Relaxed structures: LaTe2S

One point defect at a time was put into a sheet of LaTe2S: La vacancy; Te vacancy. The perfect cell has 32 atoms. Its lattice was held, and the atoms relaxed.

A sheet of LaTe2S, relaxed in r2SCAN:
32
Lattice="8.5652 0 0 0 8.5652 0 0 0 21.9589" pbc="T T F"
Te 0 1.071 6.528
Te 4.283 1.071 6.528
Te 2.141 3.212 6.528
Te 6.424 3.212 6.528
Te 0 5.353 6.528
Te 4.283 5.353 6.528
Te 2.141 7.495 6.528
Te 6.424 7.495 6.528
La 0 3.212 9.248
La 4.283 3.212 9.248
La 0 7.495 9.248
La 4.283 7.495 9.248
S 2.141 1.071 9.83
S 6.424 1.071 9.83
S 2.141 5.353 9.83
S 6.424 5.353 9.83
S 0 3.212 12.128
S 4.283 3.212 12.128
S 0 7.495 12.128
S 4.283 7.495 12.128
La 2.141 1.071 12.711
La 6.424 1.071 12.711
La 2.141 5.353 12.711
La 6.424 5.353 12.711
Te 0 1.071 15.431
Te 4.283 1.071 15.431
Te 2.141 3.212 15.431
Te 6.424 3.212 15.431
Te 0 5.353 15.431
Te 4.283 5.353 15.431
Te 2.141 7.495 15.431
Te 6.424 7.495 15.431

A sheet of LaTe2S, relaxed in PBEsol:
32
Lattice="8.4562 0 0 0 8.4562 0 0 0 21.9589" pbc="T T F"
Te 0 1.057 6.615
Te 4.228 1.057 6.615
Te 2.114 3.171 6.615
Te 6.342 3.171 6.615
Te 0 5.285 6.615
Te 4.228 5.285 6.615
Te 2.114 7.399 6.615
Te 6.342 7.399 6.615
La 0 3.171 9.29
La 4.228 3.171 9.29
La 0 7.399 9.29
La 4.228 7.399 9.29
S 2.114 1.057 9.82
S 6.342 1.057 9.82
S 2.114 5.285 9.82
S 6.342 5.285 9.82
S 0 3.171 12.138
S 4.228 3.171 12.138
S 0 7.399 12.138
S 4.228 7.399 12.138
La 2.114 1.057 12.669
La 6.342 1.057 12.669
La 2.114 5.285 12.669
La 6.342 5.285 12.669
Te 0 1.057 15.343
Te 4.228 1.057 15.343
Te 2.114 3.171 15.343
Te 6.342 3.171 15.343
Te 0 5.285 15.343
Te 4.228 5.285 15.343
Te 2.114 7.399 15.343
Te 6.342 7.399 15.343

A neutral La vacancy in a sheet of LaTe2S, 32-atom cell, relaxed in r2SCAN:
31
Lattice="8.5652 0 0 0 8.5652 0 0 0 21.9589" pbc="T T F"
Te 4.296 1.071 6.449
Te 8.551 1.071 6.449
Te 2.141 3.226 6.449
Te 2.141 7.481 6.449
Te 6.424 3.198 6.474
Te 0.014 5.353 6.474
Te 4.268 5.353 6.474
Te 6.424 7.509 6.474
La 0.027 3.185 9.32
La 4.256 3.185 9.32
La 0.027 7.522 9.32
La 4.256 7.522 9.32
S 2.141 1.071 9.706
S 6.424 5.353 9.708
S 6.424 1.071 9.791
S 2.141 5.353 9.791
S 4.406 3.336 12.122
S 8.441 3.336 12.122
S 4.406 7.371 12.122
S 8.441 7.371 12.122
La 6.424 1.071 12.633
La 2.141 5.353 12.633
La 6.424 5.353 12.594
Te 0.001 1.071 15.451
Te 4.281 1.071 15.451
Te 2.141 3.21 15.451
Te 2.141 7.496 15.451
Te 6.424 3.194 15.629
Te 0.018 5.353 15.629
Te 4.265 5.353 15.629
Te 6.424 7.513 15.629

A neutral La vacancy in a sheet of LaTe2S, 32-atom cell, relaxed in PBEsol:
31
Lattice="8.4562 0 0 0 8.4562 0 0 0 21.9589" pbc="T T F"
Te 4.234 1.057 6.555
Te 8.45 1.057 6.555
Te 2.114 3.177 6.555
Te 6.342 3.164 6.578
Te 0.007 5.285 6.578
Te 4.221 5.285 6.578
Te 2.114 7.393 6.555
Te 6.342 7.406 6.578
La 0.023 3.148 9.352
La 4.205 3.148 9.352
La 0.023 7.423 9.352
La 4.205 7.423 9.352
S 2.114 1.057 9.719
S 6.342 5.285 9.725
S 6.342 1.057 9.783
S 2.114 5.285 9.783
S 4.344 3.287 12.131
S 8.34 3.287 12.131
S 4.344 7.283 12.131
S 8.34 7.283 12.131
La 6.342 1.057 12.597
La 2.114 5.285 12.597
La 6.342 5.285 12.586
Te 0.005 1.057 15.326
Te 4.223 1.057 15.326
Te 2.114 3.166 15.326
Te 2.114 7.404 15.326
Te 6.342 3.155 15.52
Te 0.016 5.285 15.52
Te 4.212 5.285 15.52
Te 6.342 7.415 15.52

A neutral Te vacancy in a sheet of LaTe2S, 32-atom cell, relaxed in r2SCAN:
31
Lattice="8.5652 0 0 0 8.5652 0 0 0 21.9589" pbc="T T F"
Te 4.283 1.071 6.523
Te 2.14 3.212 6.537
Te 6.425 3.212 6.537
Te 0 5.353 6.542
Te 4.283 5.353 6.534
Te 2.14 7.494 6.537
Te 6.425 7.494 6.537
Te 0 1.071 6.554
La 4.283 3.216 9.24
La 4.283 7.491 9.24
La 0 3.211 9.263
La 0 7.496 9.263
S 2.164 1.071 9.823
S 6.401 1.071 9.823
S 2.123 5.353 9.851
S 6.442 5.353 9.851
S 4.283 3.223 12.122
S 4.283 7.484 12.122
S 0 3.143 12.152
S 0 7.563 12.152
La 2.194 1.071 12.686
La 6.371 1.071 12.686
La 2.145 5.353 12.741
La 6.421 5.353 12.741
Te 4.283 1.071 15.404
Te 2.102 3.181 15.382
Te 6.463 3.181 15.382
Te 0 5.353 15.394
Te 2.102 7.525 15.382
Te 6.463 7.525 15.382
Te 4.283 5.353 15.503

A neutral Te vacancy in a sheet of LaTe2S, 32-atom cell, relaxed in PBEsol:
31
Lattice="8.4562 0 0 0 8.4562 0 0 0 21.9589" pbc="T T F"
Te 0 1.057 6.641
Te 4.228 1.057 6.608
Te 2.113 3.172 6.621
Te 6.343 3.172 6.621
Te 0 5.285 6.624
Te 4.228 5.285 6.618
Te 2.113 7.399 6.621
Te 6.343 7.399 6.621
La 0 3.172 9.299
La 4.228 3.175 9.279
La 0 7.398 9.299
La 4.228 7.396 9.279
S 2.137 1.057 9.81
S 6.319 1.057 9.81
S 2.095 5.285 9.838
S 6.361 5.285 9.838
S 4.228 3.187 12.13
S 4.228 7.383 12.13
S 0 3.104 12.157
S 0 7.467 12.157
La 2.159 1.057 12.641
La 6.297 1.057 12.641
La 2.123 5.285 12.696
La 6.333 5.285 12.696
Te 4.228 1.057 15.316
Te 2.067 3.13 15.293
Te 6.389 3.13 15.293
Te 0 5.285 15.308
Te 2.067 7.44 15.293
Te 6.389 7.44 15.293
Te 4.228 5.285 15.418
